Crystal record: Sb4Se3 (Pnma)

This crystal was modelled from As4Se3 (Pnma) by replacing As by Sb.

How was it computed?
We optimised the atoms and lattice with plane-wave r2SCAN+D3(BJ) in our DFT code, keeping the symmetry. For comparison we relaxed it with the hybrid HSE06+D3(BJ) (our DFT code) and rVV10 (our DFT code).

Computing times, on virtual CPUs of a shared AMD EPYC server
Method | k-points | One run
r2SCAN+D3(BJ) (our DFT code) | 2×3×2 | 58 s on 4 CPUs
r2SCAN+D3(BJ) (VASP) | 2×3×2 | not given
rVV10 (our DFT code) | 2×3×2 | 30 s on 4 CPUs
GLLB-SC (GPAW) | 2×3×2 | not given
TASK (GPAW) | 2×3×2 | not given
DD-RSH-CAM (VASP) | 1×2×1 | not given
HSE06+D3(BJ) (our DFT code) | 2×2×2 | 52 s on 6 CPUs
One run is the wall time to compute the 28-atom cell from scratch, at fixed geometry with those k-points, plus any analysis of its bands, orbitals and charges, which differs between methods. One run of DD-RSH-CAM (VASP) leaves out the run for its permittivity. Semilocal runs correct the energies, forces and stresses of HSE06+D3(BJ) (our DFT code) for a coarse k-mesh, and a single run's time leaves them out.

Spin-orbit coupling is left out of the properties listed below, though the crystal holds Sb. HSE06+D3(BJ) (our DFT code): In tests on layered crystals, this functional made a layer's own lattice about 1% too small, and put the layers about 3% too close. The HSE06+D3(BJ) k-mesh is coarse, which can put its gap about 0.05 eV off.

Where are the atoms?
{"space_group": "Pnma (No. 62)", "abc_angstrom": [9.665, 8.678, 10.978], "angles": [90, 90, 90], "sites": [["Sb", "4c", 0.0484, 0.25, 0.931], ["Sb", "4c", 0.1476, 0.25, 0.4353], ["Sb", "8d", 0.1304, 0.5825, 0.232], ["Se", "4c", 0.4054, 0.25, 0.3729], ["Se", "8d", 0.1607, 0.0285, 0.5918]]}

What does the calculation predict?
Band gap (eV): r2SCAN+D3(BJ) gives 1.39, HSE06+D3(BJ) gives 1.24, rVV10 gives 0.84
Formation energy (eV/atom): r2SCAN+D3(BJ) gives −0.120, HSE06+D3(BJ) gives −0.079, rVV10 gives −0.087
Volume per atom (Å³): r2SCAN+D3(BJ) gives 32.88, HSE06+D3(BJ) gives 29.00, rVV10 gives 32.82
Bulk modulus (GPa): HSE06+D3(BJ) gives 18, rVV10 gives 15

In r2SCAN+D3(BJ) the valence edge is mainly Se p and Sb p; the conduction edge is mainly Sb p and Se p. GLLB-SC in the program GPAW disagrees on the band gap, giving 1.94 eV. TASK in the program GPAW disagrees on the band gap, giving 1.86 eV.

What is known of its stability?
At 0 K, r2SCAN+D3(BJ) finds no imaginary vibration at the zone centre.